Relaxed structures: LaCrS3

Films of LaCrS3 with (001) faces were cut to different thicknesses. Each has the bulk's composition, and bare surfaces. The in-plane lattice was held at the bulk's, and all atoms relaxed.

LaCrS3 (Pnma), spin-polarized, relaxed in HSE06:
{"group": "Pnma", "cell": {"a": 7.85, "b": 3.815, "c": 13.167}, "sites": [["Cr", "4c", 0.1594, 0.75, 0.5529], ["La", "4c", 0.0875, 0.25, 0.8287], ["S", "4c", 0.0137, 0.75, 0.3944], ["S", "4c", 0.1639, 0.75, 0.9951], ["S", "4c", 0.1965, 0.25, 0.212]]}

LaCrS3 (Pnma), spin-polarized, relaxed in PBEsol:
{"group": "Pnma", "cell": {"a": 7.736, "b": 3.773, "c": 12.961}, "sites": [["Cr", "4c", 0.162, 0.75, 0.5532], ["La", "4c", 0.0897, 0.25, 0.8286], ["S", "4c", 0.0122, 0.75, 0.3954], ["S", "4c", 0.1635, 0.75, 0.9959], ["S", "4c", 0.1938, 0.25, 0.2132]]}

LaCrS3 (Pnma), spin-polarized, relaxed in r2SCAN+rVV10:
{"group": "Pnma", "cell": {"a": 7.854, "b": 3.809, "c": 13.149}, "sites": [["Cr", "4c", 0.1596, 0.75, 0.5531], ["La", "4c", 0.0878, 0.25, 0.8287], ["S", "4c", 0.0143, 0.75, 0.3945], ["S", "4c", 0.1643, 0.75, 0.9951], ["S", "4c", 0.1962, 0.25, 0.2123]]}

The (001) surface of LaCrS3 (Pnma), 6.5 Å film, spin-polarized, relaxed in HSE06:
10
Lattice="7.8508 0 0 0 3.8144 0 0 0 18.5263" pbc="T T F"
S 5.173 0.954 6.412
La 3.403 2.861 7.246
S 0.245 2.861 7.858
Cr 6.655 0.954 8.436
S 2.533 0.954 9.251
S 5.318 2.861 9.275
Cr 1.196 2.861 10.09
S 7.605 0.954 10.668
La 4.448 0.954 11.281
S 2.677 2.861 12.114

The (001) surface of LaCrS3 (Pnma), 6.5 Å film, spin-polarized, relaxed in PBEsol:
10
Lattice="7.7361 0 0 0 3.7732 0 0 0 18.5263" pbc="T T F"
S 5.133 0.943 6.459
La 3.336 2.83 7.277
S 0.224 2.83 7.887
Cr 6.533 0.943 8.449
S 2.484 0.943 9.242
S 5.252 2.83 9.284
Cr 1.203 2.83 10.077
S 7.512 0.943 10.639
La 4.4 0.943 11.25
S 2.603 2.83 12.067

The (001) surface of LaCrS3 (Pnma), 6.5 Å film, spin-polarized, relaxed in r2SCAN:
10
Lattice="7.9033 0 0 0 3.8216 0 0 0 18.5263" pbc="T T F"
S 5.227 0.955 6.415
La 3.442 2.866 7.243
S 0.235 2.866 7.856
Cr 6.698 0.955 8.443
S 2.546 0.955 9.238
S 5.357 2.866 9.288
Cr 1.206 2.866 10.084
S 7.668 0.955 10.67
La 4.462 0.955 11.284
S 2.676 2.866 12.111

The (001) surface of LaCrS3 (Pnma), 6.5 Å film, spin-polarized, relaxed in r2SCAN+rVV10:
10
Lattice="7.854 0 0 0 3.8093 0 0 0 18.5263" pbc="T T F"
S 5.196 0.952 6.419
La 3.401 2.857 7.24
S 0.239 2.857 7.853
Cr 6.652 0.952 8.44
S 2.536 0.952 9.246
S 5.318 2.857 9.281
Cr 1.202 2.857 10.086
S 7.615 0.952 10.673
La 4.453 0.952 11.286
S 2.658 2.857 12.108

The (001) surface of LaCrS3 (Pnma), 13.0 Å film, spin-polarized, relaxed in HSE06:
20
Lattice="7.8508 0 0 0 3.8144 0 0 0 25.0073" pbc="T T F"
S 5.181 0.954 6.38
La 3.408 2.861 7.235
S 0.22 2.861 7.71
Cr 6.625 0.954 8.36
S 2.631 0.954 9.262
S 5.308 2.861 9.3
Cr 1.202 2.861 9.903
S 7.685 0.954 10.52
La 4.634 0.954 11.492
S 2.36 2.861 12.018
S 6.286 2.861 12.99
La 0.709 0.954 13.515
S 3.76 0.954 14.487
Cr 5.127 2.861 15.104
S 6.557 0.954 15.745
S 1.383 2.861 15.707
Cr 2.699 0.954 16.648
S 4.145 2.861 17.298
La 7.333 2.861 17.772
S 1.255 0.954 18.627

The (001) surface of LaCrS3 (Pnma), 13.0 Å film, spin-polarized, relaxed in PBEsol:
20
Lattice="7.7361 0 0 0 3.7732 0 0 0 25.0073" pbc="T T F"
S 5.131 0.943 6.474
La 3.332 2.83 7.305
S 0.194 2.83 7.805
Cr 6.497 0.943 8.438
S 2.581 0.943 9.308
S 5.225 2.83 9.351
Cr 1.202 2.83 9.952
S 7.584 0.943 10.552
La 4.578 0.943 11.51
S 2.357 2.83 12.033
S 6.225 2.83 12.974
La 0.71 0.943 13.497
S 3.716 0.943 14.455
Cr 5.07 2.83 15.055
S 6.449 0.943 15.699
S 1.357 2.83 15.656
Cr 2.629 0.943 16.569
S 4.062 2.83 17.203
La 7.2 2.83 17.703
S 1.263 0.943 18.533

The (001) surface of LaCrS3 (Pnma), 13.0 Å film, spin-polarized, relaxed in r2SCAN:
20
Lattice="7.9033 0 0 0 3.8216 0 0 0 25.0073" pbc="T T F"
S 5.233 0.955 6.378
La 3.445 2.866 7.226
S 0.212 2.866 7.707
Cr 6.666 0.955 8.36
S 2.64 0.955 9.244
S 5.344 2.866 9.305
Cr 1.212 2.866 9.894
S 7.744 0.955 10.514
La 4.652 0.955 11.493
S 2.369 2.866 12.017
S 6.321 2.866 12.99
La 0.7 0.955 13.515
S 3.793 0.955 14.493
Cr 5.164 2.866 15.113
S 1.392 2.866 15.702
S 6.592 0.955 15.764
Cr 2.714 0.955 16.647
S 4.164 2.866 17.3
La 7.396 2.866 17.781
S 1.281 0.955 18.63

The (001) surface of LaCrS3 (Pnma), 13.0 Å film, spin-polarized, relaxed in r2SCAN+rVV10:
20
Lattice="7.854 0 0 0 3.8093 0 0 0 25.0073" pbc="T T F"
S 5.201 0.952 6.388
La 3.405 2.857 7.231
S 0.216 2.857 7.715
Cr 6.622 0.952 8.369
S 2.627 0.952 9.258
S 5.307 2.857 9.307
Cr 1.206 2.857 9.906
S 7.69 0.952 10.527
La 4.633 0.952 11.494
S 2.365 2.857 12.02
S 6.292 2.857 12.988
La 0.706 0.952 13.513
S 3.763 0.952 14.48
Cr 5.133 2.857 15.101
S 6.554 0.952 15.749
S 1.38 2.857 15.7
Cr 2.695 0.952 16.638
S 4.143 2.857 17.293
La 7.332 2.857 17.776
S 1.274 0.952 18.619

The (001) surface of LaCrS3 (Pnma), 19.4 Å film, spin-polarized, relaxed in HSE06:
30
Lattice="7.8508 0 0 0 3.8144 0 0 0 31.4883" pbc="T T F"
S 5.163 0.954 6.328
La 3.39 2.861 7.184
S 0.205 2.861 7.657
Cr 6.61 0.954 8.307
S 2.614 0.954 9.211
S 5.294 2.861 9.248
Cr 1.185 2.861 9.854
S 7.667 0.954 10.468
La 4.618 0.954 11.433
S 2.344 2.861 11.966
S 6.308 2.861 12.952
La 0.687 0.954 13.482
S 3.82 0.954 14.355
Cr 5.179 2.861 15.05
S 1.283 2.861 15.679
S 6.567 0.954 15.809
Cr 2.671 0.954 16.439
S 4.03 2.861 17.133
La 7.164 2.861 18.006
S 1.543 0.954 18.537
S 5.507 0.954 19.522
La 3.233 2.861 20.055
S 0.183 2.861 21.021
Cr 6.666 0.954 21.635
S 2.557 0.954 22.24
S 5.236 2.861 22.277
Cr 1.241 2.861 23.182
S 7.646 0.954 23.831
La 4.46 0.954 24.305
S 2.688 2.861 25.16

The (001) surface of LaCrS3 (Pnma), 19.4 Å film, spin-polarized, relaxed in PBEsol:
30
Lattice="7.7361 0 0 0 3.7732 0 0 0 31.4883" pbc="T T F"
S 5.12 0.943 6.474
La 3.321 2.83 7.307
S 0.184 2.83 7.807
Cr 6.488 0.943 8.437
S 2.57 0.943 9.309
S 5.217 2.83 9.351
Cr 1.191 2.83 9.958
S 7.573 0.943 10.551
La 4.567 0.943 11.502
S 2.345 2.83 12.04
S 6.236 2.83 12.986
La 0.691 0.943 13.514
S 3.778 0.943 14.391
Cr 5.126 2.83 15.062
S 1.261 2.83 15.687
S 6.475 0.943 15.802
Cr 2.61 0.943 16.426
S 3.958 2.83 17.098
La 7.045 2.83 17.975
S 1.5 0.943 18.502
S 5.392 0.943 19.449
La 3.169 2.83 19.986
S 0.163 2.83 20.937
Cr 6.545 0.943 21.531
S 2.519 0.943 22.137
S 5.166 2.83 22.179
Cr 1.248 2.83 23.051
S 7.552 0.943 23.681
La 4.415 0.943 24.181
S 2.616 2.83 25.014

The (001) surface of LaCrS3 (Pnma), 19.4 Å film, spin-polarized, relaxed in r2SCAN:
30
Lattice="7.9033 0 0 0 3.8216 0 0 0 31.4883" pbc="T T F"
S 5.216 0.955 6.321
La 3.428 2.866 7.17
S 0.198 2.866 7.65
Cr 6.653 0.955 8.302
S 2.625 0.955 9.188
S 5.331 2.866 9.247
Cr 1.197 2.866 9.84
S 7.728 0.955 10.457
La 4.638 0.955 11.429
S 2.355 2.866 11.961
S 6.343 2.866 12.947
La 0.681 0.955 13.476
S 3.849 0.955 14.36
Cr 5.216 2.866 15.052
S 1.297 2.866 15.672
S 6.606 0.955 15.816
Cr 2.687 0.955 16.436
S 4.054 2.866 17.129
La 7.223 2.866 18.012
S 1.561 0.955 18.542
S 5.549 0.955 19.527
La 3.266 2.866 20.06
S 0.176 2.866 21.032
Cr 6.707 0.955 21.648
S 2.573 0.955 22.241
S 5.279 2.866 22.3
Cr 1.25 2.866 23.186
S 7.705 0.955 23.838
La 4.475 0.955 24.318
S 2.688 2.866 25.167

The (001) surface of LaCrS3 (Pnma), 19.4 Å film, spin-polarized, relaxed in r2SCAN+rVV10:
30
Lattice="7.854 0 0 0 3.8093 0 0 0 31.4883" pbc="T T F"
S 5.186 0.952 6.34
La 3.39 2.857 7.185
S 0.205 2.857 7.667
Cr 6.61 0.952 8.32
S 2.613 0.952 9.212
S 5.296 2.857 9.259
Cr 1.192 2.857 9.862
S 7.675 0.952 10.479
La 4.621 0.952 11.439
S 2.352 2.857 11.974
S 6.313 2.857 12.952
La 0.688 0.952 13.484
S 3.817 0.952 14.358
Cr 5.184 2.857 15.049
S 1.287 2.857 15.679
S 6.567 0.952 15.809
Cr 2.67 0.952 16.439
S 4.037 2.857 17.13
La 7.166 2.857 18.004
S 1.541 0.952 18.536
S 5.502 0.952 19.515
La 3.233 2.857 20.049
S 0.179 2.857 21.009
Cr 6.662 0.952 21.626
S 2.558 0.952 22.23
S 5.241 2.857 22.277
Cr 1.244 2.857 23.168
S 7.649 0.952 23.821
La 4.464 0.952 24.304
S 2.668 2.857 25.148
